Relaxed structures: Ge2Si3

One point defect at a time was put into Ge2Si3: Si vacancy (site 3 of 6); Ge vacancy (next to 4 Si); Li interstitial. The perfect cell has 30 atoms. Its lattice was held, and the atoms relaxed.

Ge2Si3 (Cm), relaxed in PBEsol (GPAW):
{"group": "Cm", "cell": {"a": 12.971, "b": 3.914, "c": 9.583, "beta": 119.53}, "sites": [["Ge", "2a", 0.0979, 0.5, 0.1474], ["Ge", "2a", 0.2012, 0, 0.5479], ["Ge", "2a", 0.3046, 0.5, 0.7072], ["Ge", "2a", 0.4965, 0.5, 0.4977], ["Si", "2a", 0.0044, 0, 0.7539], ["Si", "2a", 0.1012, 0.5, 0.8977], ["Si", "2a", 0.2005, 0, 0.2972], ["Si", "2a", 0.3002, 0.5, 0.9554], ["Si", "2a", 0.3965, 0, 0.3455], ["Si", "2a", 0.3969, 0, 0.1001]]}

A neutral Si vacancy (site 3 of 6) in Ge2Si3 (Cm), 30-atom cell, relaxed in PBEsol (GPAW):
29
Lattice="-6.4855 -5.8714 0.0023 -6.4855 5.8714 0.0023 4.7197 0 -8.3405" pbc="T T T"
Si -3.714 -4.004 -7.594
Si -3.714 4.004 -7.594
Si -3.435 0 -7.493
Ge -0.968 0 -7.291
Ge -1.263 -3.966 -7.15
Ge -1.263 3.966 -7.15
Si -0.587 -1.969 -5.91
Si -7.027 0 -5.851
Si -0.587 1.969 -5.91
Si -4.761 -3.891 -5.476
Si -4.761 3.891 -5.476
Si -4.66 0 -5.437
Ge 2.269 0 -4.189
Ge -4.116 -1.974 -4.131
Ge -4.116 1.974 -4.131
Ge -1.679 -1.971 -3.764
Ge -1.679 1.971 -3.764
Ge -8.223 0 -3.742
Ge -7.489 -1.91 -2.375
Ge -1.299 0 -2.354
Ge -7.489 1.91 -2.375
Si 1.13 0 -2.038
Si -5.064 -1.823 -1.899
Si -5.064 1.823 -1.899
Si -4.674 -3.925 -0.851
Si -4.674 3.925 -0.851
Si -3.064 0 -0.532
Si -8.838 -1.935 -0.354
Si -8.838 1.935 -0.354

A neutral Ge vacancy (next to 4 Si) in Ge2Si3 (Cm), 30-atom cell, spin-polarized, relaxed in PBEsol (GPAW):
29
Lattice="-6.4855 -5.8714 0.0023 -6.4855 5.8714 0.0023 4.7197 0 -8.3405" pbc="T T T"
Si -3.572 0.001 -7.487
Si -3.572 3.913 -7.487
Si -3.375 -3.914 -7.444
Ge -1.177 -0.041 -7.094
Ge -1.177 3.955 -7.094
Si -0.652 -2.192 -6.077
Si -7.138 0.235 -6.075
Si -0.544 1.957 -5.859
Si -4.696 -3.914 -5.462
Si -4.831 0.02 -5.477
Si -4.831 3.894 -5.477
Ge -4.191 -1.956 -4.151
Ge 2.294 -0.001 -4.154
Ge -4.161 1.957 -4.208
Ge -1.729 -1.975 -3.886
Ge -8.214 0.018 -3.884
Ge -1.719 1.957 -3.761
Ge -7.606 -1.925 -2.454
Ge -1.12 -0.032 -2.456
Ge -7.688 1.957 -2.464
Si -5.281 1.957 -2.062
Si -5.243 -1.998 -1.949
Si -11.728 0.041 -1.947
Si -4.67 0.028 -0.834
Si -4.67 3.886 -0.834
Si -4.789 -3.914 -0.558
Si -8.807 -1.984 -0.342
Si -2.321 0.027 -0.344
Si -8.909 1.957 -0.348

A neutral Li interstitial in Ge2Si3 (Cm), 30-atom cell, relaxed in PBEsol (GPAW):
31
Lattice="-6.4855 -5.8714 0.0023 -6.4855 5.8714 0.0023 4.7197 0 -8.3405" pbc="T T T"
Si -3.538 0 -7.551
Si -3.576 -3.921 -7.506
Si -3.576 3.921 -7.506
Ge -1.197 -3.917 -7.097
Ge -1.173 0 -7.108
Ge -1.197 3.917 -7.097
Si -0.568 -1.961 -5.869
Si -7.052 0 -5.857
Si -0.568 1.961 -5.869
Si -4.752 -3.9 -5.473
Si -4.7 0 -5.524
Si -4.752 3.9 -5.473
Ge -4.142 -1.969 -4.187
Ge 2.24 0 -4.21
Ge -4.142 1.969 -4.187
Ge -1.726 -1.945 -3.775
Ge -8.334 0 -3.784
Ge -1.726 1.945 -3.775
Li -5.883 0 -3.327
Ge -7.644 -1.97 -2.439
Ge -1.156 0 -2.429
Ge -7.644 1.97 -2.439
Si -5.243 -2.02 -2.003
Si -11.765 0 -2.042
Si -5.243 2.02 -2.003
Si -4.672 -3.959 -0.818
Si -4.68 0 -0.845
Si -4.672 3.959 -0.818
Si -8.854 -1.966 -0.364
Si -2.381 0 -0.368
Si -8.854 1.966 -0.364
